Relaxed structures: MoNi4

In MoNi4, a fraction x of the Mo atoms was replaced by Cr. Every composition used one cell of 10 atoms with 2 of these sites, and the atoms and the lattice relaxed.

MoNi4 (I4/m), relaxed in TM (VASP):
{"group": "I4/m", "cell": {"a": 5.656, "c": 3.525}, "sites": [["Mo", "2a", 0, 0, 0], ["Ni", "8h", 0.0987, 0.6985, 0.5]]}

CrMoNi8 (P4/m), relaxed in PBEsol (our DFT code):
{"group": "P4/m", "cell": {"a": 5.58, "c": 3.477}, "sites": [["Cr", "1a", 0, 0, 0], ["Mo", "1d", 0.5, 0.5, 0.5], ["Ni", "4j", 0.1965, 0.6043, 0], ["Ni", "4k", 0.0968, 0.295, 0.5]]}

CrMoNi8 (P4/m), relaxed in TM (VASP):
{"group": "P4/m", "cell": {"a": 5.586, "c": 3.484}, "sites": [["Cr", "1a", 0, 0, 0], ["Mo", "1d", 0.5, 0.5, 0.5], ["Ni", "4j", 0.1959, 0.6039, 0], ["Ni", "4k", 0.0964, 0.2956, 0.5]]}

CrMoNi8 (P4/m), relaxed in HSE06 (our DFT code):
{"group": "P4/m", "cell": {"a": 5.605, "c": 3.452}, "sites": [["Cr", "1a", 0, 0, 0], ["Mo", "1d", 0.5, 0.5, 0.5], ["Ni", "4j", 0.1978, 0.6025, 0], ["Ni", "4k", 0.0979, 0.2929, 0.5]]}

CrNi4 (I4/m), relaxed in TM (VASP):
{"group": "I4/m", "cell": {"a": 5.509, "c": 3.438}, "sites": [["Cr", "2a", 0, 0, 0], ["Ni", "8h", 0.1011, 0.7023, 0.5]]}
